Relaxed structures: Sc3InAlN5

In Sc3InAlN5, every Al atom was replaced by B, Ga or Y. Each began in the structure of Sc3InAlN5, and the atoms and the lattice relaxed within its symmetry.

Sc3InGaN5 (R3m), relaxed in PBE (VASP):
{"group": "R3m", "cell": {"a": 3.212, "c": 38.563}, "sites": [["Ga", "3a", 0, 0, 0.0003], ["In", "3a", 0, 0, 0.2007], ["N", "3a", 0, 0, 0.098], ["N", "3a", 0, 0, 0.3026], ["N", "3a", 0, 0, 0.4978], ["N", "3a", 0, 0, 0.6979], ["N", "3a", 0, 0, 0.9037], ["Sc", "3a", 0, 0, 0.3974], ["Sc", "3a", 0, 0, 0.603], ["Sc", "3a", 0, 0, 0.7986]]}
